Crystal record: La4CdHgLi2 (I4/mmm)

La4CdHgLi2 was built from La2HgZn (P4/mmm; itself made from LaHg by substitution) by replacing Zn by Li, then replacing 50% of the Hg by Cd in an ordered pattern.

We optimised the atoms and lattice with plane-wave PBEsol, keeping the symmetry. For comparison we relaxed it with the machine-learned potential SevenNet-l3i5 and r2SCAN.

Computing times, on virtual CPUs of a shared Intel Xeon (Granite Rapids) server
Method | k-points | One run
PBEsol | 7×7×7 | 1.7 min on 1 CPU
r2SCAN | 7×7×7 | 2.3 min on 2 CPUs
SevenNet-l3i5 | n/a | under 1 s on 1 CPU
One run is the wall time to compute the 8-atom cell from scratch, at fixed geometry with those k-points, plus any analysis of its bands, orbitals and charges, which differs between methods.

The density of states is a broadened average over interpolated bands, and can be 20% or more from the value at the Fermi level itself.

The crystal is tetragonal (I4/mmm). Its primitive cell in extended XYZ format, in Å:
8
Lattice="-3.951 3.951 0 -3.951 -3.951 0 3.951 0 7.3022" pbc="T T T"
Li 0 0 3.637
Li -3.951 0 3.665
La -1.975 -1.975 1.758
La -1.975 1.975 1.758
La -1.975 -1.975 5.545
La -1.975 1.975 5.545
Cd 0 0 0
Hg -3.951 0 0

Property | PBEsol | SevenNet-l3i5 | r2SCAN
Formation energy (eV/atom) | −0.152 | −0.193 | −0.198
Volume per atom (Å³) | 28.50 | 29.74 | 30.15
Bulk modulus (GPa) | 27 | 39 | n/a
Density of states within 0.4 eV of E_F (states/eV per atom) | 1.20 | n/a | 1.13
Shear modulus (GPa) | 12 | 10 | n/a

It has no band gap in PBEsol, and the states at the Fermi level are mainly La d.

At 0 K, PBEsol finds no imaginary vibration at the zone centre, though SevenNet-l3i5 finds a vibration that is very soft or unstable.